Relaxed structures: BaPbAlTaO6

In BaPbAlTaO6, one O atom in 18 was replaced by N, F or Cl. All runs used one cell of 30 atoms, in which the atoms and the lattice relaxed.

BaPbAlTaO6 (I-4m2), relaxed in PBEsol:
{"group": "I-4m2", "cell": {"a": 5.575, "c": 7.883}, "sites": [["Al", "2a", 0, 0, 0], ["Ba", "2c", 0, 0.5, 0.25], ["O", "4e", 0, 0, 0.2468], ["O", "8g", 0.2468, 0.2468, 0], ["Pb", "2d", 0, 0.5, 0.75], ["Ta", "2b", 0, 0, 0.5]]}

N substituting for O in BaPbAlTaO6 (I-4m2), 1 in 18, spin-polarized, relaxed in PBEsol:
30
Lattice="2.778 -4.8116 0 2.7868 1.609 4.5508 -8.4245 -1.6561 9.1576" pbc="T T T"
O 1.363 -2.421 3.434
Ba -0.009 -0.005 3.421
O -0.043 -4.817 3.469
O -1.415 -2.441 3.469
Al -0.038 -3.23 4.578
O -1.423 -4.03 5.709
O 1.323 -4.028 5.701
O -0.049 -1.652 5.701
Pb -2.822 -1.629 5.717
Pb 2.781 -1.602 5.689
N 1.41 0.814 5.675
Ta -2.837 -4.846 6.863
Ta -0.041 -0.024 6.86
O -4.252 -5.662 8.019
Ba -5.623 -3.247 8.005
O -2.839 -3.223 8.021
Ba -0.05 -3.237 8.002
O -4.211 -0.847 8.021
O -1.468 -0.848 8.025
Al -5.618 -6.451 9.134
Al -2.835 -1.637 9.141
O -5.622 -4.869 10.269
Pb -2.839 -4.847 10.279
O -7.028 -2.434 10.269
O -4.216 -2.434 10.269
O -1.465 -2.43 10.266
O -2.837 -0.054 10.266
Ta -5.629 -3.25 11.422
O -4.217 -4.058 12.565
O -5.623 -1.623 12.565

Cl substituting for O in BaPbAlTaO6 (I-4m2), 1 in 18, relaxed in PBEsol:
30
Lattice="2.7813 -4.8173 0 2.7708 1.5997 4.5246 -8.994 -1.9812 9.6016" pbc="T T T"
O 1.479 -2.358 3.322
Ba -0.181 -0.104 3.541
O -0.284 -4.908 3.604
O -1.611 -2.609 3.604
Al -0.45 -3.472 4.897
Cl 1.367 0.789 5.671
O 1.103 -4.108 5.869
O -0.225 -1.808 5.869
O -1.755 -4.225 5.962
Pb 2.301 -1.883 6.044
Pb -3.348 -1.933 6.127
Ta -3.224 -5.073 7.161
Ta -0.484 -0.28 7.182
O -4.608 -5.872 8.291
Ba -0.456 -3.475 8.295
O -3.197 -3.401 8.254
O -4.544 -1.068 8.254
O -1.806 -1.043 8.262
Ba -6.077 -3.509 8.356
Al -5.912 -6.625 9.356
Al -3.323 -1.918 9.5
O -1.814 -2.603 10.511
O -3.161 -0.27 10.511
O -6.008 -5.142 10.582
O -4.639 -2.678 10.575
O -7.457 -2.632 10.582
Pb -3.449 -5.203 10.739
Ta -6.157 -3.555 11.814
O -4.618 -4.339 12.851
O -6.067 -1.83 12.851
